Relaxed structures: HfZr2Ga

In HfZr2Ga, every Ga atom was replaced by Al, Zn or In. Each began in the structure of HfZr2Ga, and the atoms and the lattice relaxed within its symmetry.

HfZr2Al (Fm-3m), held on the lattice of HfZr2Ga, relaxed in PBE (VASP):
{"group": "Fm-3m", "cell": {"a": 6.901}, "sites": [["Al", "4a", 0, 0, 0], ["Hf", "4b", 0, 0, 0.5], ["Zr", "8c", 0.25, 0.25, 0.25]]}
